Relaxed structures: SnGeO4

In SnGeO4, a fraction x of the Sn atoms was replaced by Si. Every composition used one cell of 12 atoms with 2 of these sites, and the atoms and the lattice relaxed.

SnSiGe2O8 (P-1), relaxed in PBE (VASP):
{"group": "P-1", "cell": {"a": 4.794, "b": 4.821, "c": 4.836, "alpha": 94.24, "beta": 93.89, "gamma": 92.95}, "sites": [["Ge", "1a", 0, 0, 0], ["Ge", "1f", 0.5, 0, 0.5], ["O", "2i", 0.1697, 0.1254, 0.3526], ["O", "2i", 0.1716, 0.3233, 0.8791], ["O", "2i", 0.3254, 0.8029, 0.8194], ["O", "2i", 0.3701, 0.6476, 0.3088], ["Si", "1e", 0.5, 0.5, 0], ["Sn", "1g", 0, 0.5, 0.5]]}

SiGeO4 (P21/c), relaxed in PBE (VASP):
{"group": "P2_1/c", "cell": {"a": 4.633, "b": 4.612, "c": 4.636, "beta": 92.31}, "sites": [["Ge", "2a", 0, 0, 0], ["O", "4e", 0.166, 0.1493, 0.3607], ["O", "4e", 0.3543, 0.665, 0.3263], ["Si", "2d", 0.5, 0, 0.5]]}
